Relaxed structures: Au2CuAgIn4Te8

Biaxial strain was applied to Au2CuAgIn4Te8 in the (001) plane. Positive strain is tensile. Indices refer to the conventional cell of the ordered crystal (Amm2). On the tetragonal axes of the simpler crystal in which Ag and Cu aren't told apart, (001) is of the type {001}. The atoms and the rest of the lattice relaxed, so that the only stress is the imposed one.

Au2CuAgIn4Te8 (Amm2), relaxed in N12 (VASP):
{"group": "Amm2", "cell": {"a": 8.998, "b": 9.004, "c": 12.77}, "sites": [["Ag", "2a", 0, 0, 0.9984], ["Au", "2a", 0, 0, 0.5087], ["Au", "2b", 0.5, 0, 0.9924], ["Cu", "2b", 0.5, 0, 0.5003], ["In", "8f", 0.2527, 0.2494, 0.25], ["Te", "4c", 0.2534, 0, 0.1179], ["Te", "4c", 0.2621, 0, 0.6149], ["Te", "4d", 0, 0.2463, 0.3799], ["Te", "4e", 0.5, 0.2389, 0.3873]]}

Au2CuAgIn4Te8 (Amm2), +1% biaxial strain in the (001) plane, relaxed in r2SCAN (VASP):
{"group": "Amm2", "cell": {"a": 9.114, "b": 9.131, "c": 12.654}, "sites": [["Ag", "2a", 0, 0, 0.9975], ["Au", "2a", 0, 0, 0.5123], ["Au", "2b", 0.5, 0, 0.9884], ["Cu", "2b", 0.5, 0, 0.5013], ["In", "8f", 0.2523, 0.2483, 0.2499], ["Te", "4c", 0.2545, 0, 0.1166], ["Te", "4c", 0.2625, 0, 0.6155], ["Te", "4d", 0, 0.2447, 0.3804], ["Te", "4e", 0.5, 0.2377, 0.3878]]}

Au2CuAgIn4Te8 (Amm2), +1% biaxial strain in the (001) plane, relaxed in PBEsol (GPAW):
{"group": "Amm2", "cell": {"a": 9.052, "b": 9.047, "c": 12.48}, "sites": [["Ag", "2a", 0, 0, 0.9978], ["Au", "2a", 0, 0, 0.5078], ["Au", "2b", 0.5, 0, 0.9934], ["Cu", "2b", 0.5, 0, 0.5012], ["In", "8f", 0.253, 0.2494, 0.2501], ["Te", "4c", 0.2522, 0, 0.1159], ["Te", "4c", 0.2619, 0, 0.6132], ["Te", "4d", 0, 0.2468, 0.3815], ["Te", "4e", 0.5, 0.2384, 0.3893]]}

Au2CuAgIn4Te8 (Amm2), +1% biaxial strain in the (001) plane, relaxed in N12 (VASP):
{"group": "Amm2", "cell": {"a": 9.088, "b": 9.094, "c": 12.604}, "sites": [["Ag", "2a", 0, 0, 0.9983], ["Au", "2a", 0, 0, 0.5081], ["Au", "2b", 0.5, 0, 0.9927], ["Cu", "2b", 0.5, 0, 0.5004], ["In", "8f", 0.2528, 0.2494, 0.25], ["Te", "4c", 0.2533, 0, 0.1176], ["Te", "4c", 0.2616, 0, 0.6145], ["Te", "4d", 0, 0.2465, 0.3802], ["Te", "4e", 0.5, 0.2392, 0.3878]]}

Au2CuAgIn4Te8 (Amm2), +2% biaxial strain in the (001) plane, relaxed in r2SCAN (VASP):
{"group": "Amm2", "cell": {"a": 9.205, "b": 9.221, "c": 12.475}, "sites": [["Ag", "2a", 0, 0, 0.9978], ["Au", "2a", 0, 0, 0.5115], ["Au", "2b", 0.5, 0, 0.9895], ["Cu", "2b", 0.5, 0, 0.5005], ["In", "8f", 0.2523, 0.2487, 0.2499], ["Te", "4c", 0.2543, 0, 0.1166], ["Te", "4c", 0.2622, 0, 0.6148], ["Te", "4d", 0, 0.2451, 0.3809], ["Te", "4e", 0.5, 0.2385, 0.3882]]}

Au2CuAgIn4Te8 (Amm2), +2% biaxial strain in the (001) plane, relaxed in PBEsol (GPAW):
{"group": "Amm2", "cell": {"a": 9.142, "b": 9.137, "c": 12.302}, "sites": [["Ag", "2a", 0, 0, 0.998], ["Au", "2a", 0, 0, 0.5068], ["Au", "2b", 0.5, 0, 0.9942], ["Cu", "2b", 0.5, 0, 0.5012], ["In", "8f", 0.253, 0.2497, 0.2501], ["Te", "4c", 0.2521, 0, 0.1157], ["Te", "4c", 0.2614, 0, 0.6125], ["Te", "4d", 0, 0.2472, 0.3818], ["Te", "4e", 0.5, 0.2389, 0.3898]]}

Au2CuAgIn4Te8 (Amm2), +2% biaxial strain in the (001) plane, relaxed in N12 (VASP):
{"group": "Amm2", "cell": {"a": 9.178, "b": 9.184, "c": 12.428}, "sites": [["Ag", "2a", 0, 0, 0.9984], ["Au", "2a", 0, 0, 0.5067], ["Au", "2b", 0.5, 0, 0.9929], ["Cu", "2b", 0.5, 0, 0.5016], ["In", "8f", 0.2529, 0.2494, 0.25], ["Te", "4c", 0.2532, 0, 0.1171], ["Te", "4c", 0.2608, 0, 0.6141], ["Te", "4d", 0, 0.2468, 0.3805], ["Te", "4e", 0.5, 0.2393, 0.3886]]}

Au2CuAgIn4Te8 (Amm2), +3% biaxial strain in the (001) plane, relaxed in r2SCAN (VASP):
{"group": "Amm2", "cell": {"a": 9.295, "b": 9.312, "c": 12.302}, "sites": [["Ag", "2a", 0, 0, 0.9981], ["Au", "2a", 0, 0, 0.5098], ["Au", "2b", 0.5, 0, 0.9911], ["Cu", "2b", 0.5, 0, 0.5002], ["In", "8f", 0.2524, 0.2491, 0.25], ["Te", "4c", 0.2539, 0, 0.1165], ["Te", "4c", 0.2616, 0, 0.6141], ["Te", "4d", 0, 0.2457, 0.3811], ["Te", "4e", 0.5, 0.2393, 0.3888]]}

Au2CuAgIn4Te8 (Amm2), +3% biaxial strain in the (001) plane, relaxed in PBEsol (GPAW):
{"group": "Amm2", "cell": {"a": 9.232, "b": 9.226, "c": 12.126}, "sites": [["Ag", "2a", 0, 0, 0.9982], ["Au", "2a", 0, 0, 0.5055], ["Au", "2b", 0.5, 0, 0.9953], ["Cu", "2b", 0.5, 0, 0.5011], ["In", "8f", 0.2531, 0.2499, 0.2501], ["Te", "4c", 0.2519, 0, 0.1155], ["Te", "4c", 0.2609, 0, 0.6118], ["Te", "4d", 0, 0.2476, 0.382], ["Te", "4e", 0.5, 0.2394, 0.3904]]}

Au2CuAgIn4Te8 (Amm2), +3% biaxial strain in the (001) plane, relaxed in N12 (VASP):
{"group": "Amm2", "cell": {"a": 9.268, "b": 9.274, "c": 12.26}, "sites": [["Ag", "2a", 0, 0, 0.9981], ["Au", "2a", 0, 0, 0.5059], ["Au", "2b", 0.5, 0, 0.9945], ["Cu", "2b", 0.5, 0, 0.5013], ["In", "8f", 0.253, 0.2496, 0.25], ["Te", "4c", 0.2528, 0, 0.1169], ["Te", "4c", 0.2605, 0, 0.6134], ["Te", "4d", 0, 0.2469, 0.3807], ["Te", "4e", 0.5, 0.24, 0.3891]]}

Au2CuAgIn4Te8 (Amm2), +3% biaxial strain in the (001) plane, other dimensions held, relaxed in r2SCAN (VASP):
{"group": "Amm2", "cell": {"a": 9.295, "b": 9.312, "c": 12.828}, "sites": [["Ag", "2a", 0, 0, 0.9982], ["Au", "2a", 0, 0, 0.5102], ["Au", "2b", 0.5, 0, 0.9892], ["Cu", "2b", 0.5, 0, 0.5018], ["In", "8f", 0.2523, 0.2484, 0.2499], ["Te", "4c", 0.2551, 0, 0.1174], ["Te", "4c", 0.2609, 0, 0.6152], ["Te", "4d", 0, 0.2451, 0.38], ["Te", "4e", 0.5, 0.2393, 0.3877]]}

Au2CuAgIn4Te8 (Amm2), +3% biaxial strain in the (001) plane, other dimensions held, relaxed in PBEsol (GPAW):
{"group": "Amm2", "cell": {"a": 9.232, "b": 9.226, "c": 12.662}, "sites": [["Ag", "2a", 0, 0, 0.9984], ["Au", "2a", 0, 0, 0.5054], ["Au", "2b", 0.5, 0, 0.9952], ["Cu", "2b", 0.5, 0, 0.5012], ["In", "8f", 0.253, 0.2496, 0.2501], ["Te", "4c", 0.2527, 0, 0.1163], ["Te", "4c", 0.2605, 0, 0.6125], ["Te", "4d", 0, 0.2471, 0.3814], ["Te", "4e", 0.5, 0.24, 0.3896]]}

Au2CuAgIn4Te8 (Amm2), +3% biaxial strain in the (001) plane, other dimensions held, relaxed in N12 (VASP):
{"group": "Amm2", "cell": {"a": 9.268, "b": 9.274, "c": 12.769}, "sites": [["Ag", "2a", 0, 0, 0.9985], ["Au", "2a", 0, 0, 0.507], ["Au", "2b", 0.5, 0, 0.9934], ["Cu", "2b", 0.5, 0, 0.5006], ["In", "8f", 0.2526, 0.2493, 0.25], ["Te", "4c", 0.254, 0, 0.1179], ["Te", "4c", 0.2602, 0, 0.6145], ["Te", "4d", 0, 0.2462, 0.3801], ["Te", "4e", 0.5, 0.2407, 0.3877]]}
